Relaxed structures: Hf2CS

One point defect at a time was put into Hf2CS: S vacancy; Hf-on-S antisite; H interstitial. The perfect cell has 28 atoms. Its lattice was held, and the atoms relaxed.

A neutral S vacancy in Hf2CS (R-3m), 28-atom cell, relaxed in PBE (VASP):
{"group": "R-3", "cell": {"a": 9.013, "c": 18.043}, "sites": [["C", "3a", 0, 0, 0], ["C", "18f", 0.0453, 0.2389, 0.6667], ["Hf", "6c", 0, 0, 0.2681], ["Hf", "18f", 0.0459, 0.2359, 0.3997], ["Hf", "18f", 0.0493, 0.2382, 0.9346], ["S", "18f", 0.0501, 0.2418, 0.1669]]}

A neutral Hf-on-S antisite in Hf2CS (R-3m), 28-atom cell, relaxed in PBE (VASP):
28
Lattice="-5.11 -0.9834 -6.0143 1.7033 4.9171 -6.0143 3.4067 -3.9337 -6.0143" pbc="T T T"
Hf -0.016 -0.051 -13.168
C -1.682 0.984 -12.119
C -1.716 -4.857 -12.011
C 1.686 0.949 -12.024
C -0.005 -1.948 -11.845
Hf -3.36 2.041 -11.084
Hf -0.008 1.952 -10.86
Hf 0.015 -3.971 -10.759
Hf 1.731 -1.001 -10.824
Hf 3.361 1.912 -10.794
Hf -1.783 -0.914 -10.686
S -1.686 -3.005 -8.995
S 1.906 -2.926 -8.967
S 3.471 -0.075 -9.007
S 0.013 -0.03 -8.991
Hf -3.783 0.573 -9.017
S -1.805 2.757 -9.041
S 1.669 2.915 -9.038
Hf -3.382 -1.88 -7.316
Hf 0.015 -2.017 -7.208
Hf 1.698 0.947 -7.235
Hf -0.044 3.931 -7.244
Hf -1.685 0.945 -7.122
Hf 3.351 -1.889 -6.934
C 0.003 1.964 -6.09
C -1.72 -1.028 -6.003
C 1.647 -0.974 -5.946
Hf -0.029 -0.07 -4.869

A neutral H interstitial in Hf2CS (R-3m), 28-atom cell, relaxed in PBE (VASP):
{"group": "R3", "cell": {"a": 9.013, "c": 18.043}, "sites": [["C", "3a", 0, 0, 0.0142], ["C", "9b", 0.0485, 0.2401, 0.6652], ["C", "9b", 0.1423, 0.7149, 0.9981], ["H", "3a", 0, 0, 0.9019], ["Hf", "3a", 0, 0, 0.2663], ["Hf", "3a", 0, 0, 0.7304], ["Hf", "9b", 0.0455, 0.2284, 0.9342], ["Hf", "9b", 0.0466, 0.2372, 0.3966], ["Hf", "9b", 0.1416, 0.7139, 0.7324], ["Hf", "9b", 0.1429, 0.7144, 0.2672], ["S", "3a", 0, 0, 0.4985], ["S", "9b", 0.046, 0.2405, 0.1669], ["S", "9b", 0.1403, 0.7175, 0.4959]]}
